AgCu3Al2 (Cmmm)

AgCu3Al2 was modelled from NiCu3Al2 (Cmmm) by replacing Ni by Ag.

Method
The DFT code relaxed the cell in r2SCAN, with the DFT code's soft PAW datasets, plane waves to 500 eV, Gaussian smearing of 0.1 eV. A copy was also relaxed with PBEsol and the machine-learned potential SevenNet-0.

Computing times, on virtual CPUs of a shared AMD EPYC server
Method | k-points | One run
r2SCAN | 11×11×11 | 84 s on 1 CPU
PBEsol | 11×11×11 | 65 s on 1 CPU
r2SCAN+rVV10 | 11×11×11 | 48 s on 1 CPU
SevenNet-0 | n/a | under 1 s on 1 CPU
One run is the wall time to compute the 6-atom cell from scratch, at fixed geometry with those k-points, plus any analysis of its bands, orbitals and charges, which differs between methods.

The density of states is a broadened average over interpolated bands, and can be 20% or more from the value at the Fermi level itself.

Properties
Formation energy (eV/atom): r2SCAN gives −0.120, PBEsol gives −0.140, SevenNet-0 gives −0.158
Volume per atom (Å³): r2SCAN gives 13.41, PBEsol gives 13.27, SevenNet-0 gives 13.77
Bulk modulus (GPa): PBEsol gives 137, SevenNet-0 gives 127
Density of states at E_F (states/eV per atom): r2SCAN gives 0.24, PBEsol gives 0.25
Highest phonon at Γ (cm⁻¹): r2SCAN gives 335, PBEsol gives 332, SevenNet-0 gives 312

It has no band gap in r2SCAN.

Stability
At 0 K, r2SCAN finds no imaginary vibration at the zone centre.

Structure
The crystal is orthorhombic (Cmmm). Its primitive cell in extended XYZ format, in Å:
6
Lattice="1.9163 -5.8258 0 1.9163 5.8258 0 0 0 3.6047" pbc="T T T"
Al 1.916 -3.883 1.802
Al 1.916 3.883 1.802
Ag 0 0 0
Cu 1.916 0 1.802
Cu 1.916 -2.02 0
Cu 1.916 2.02 0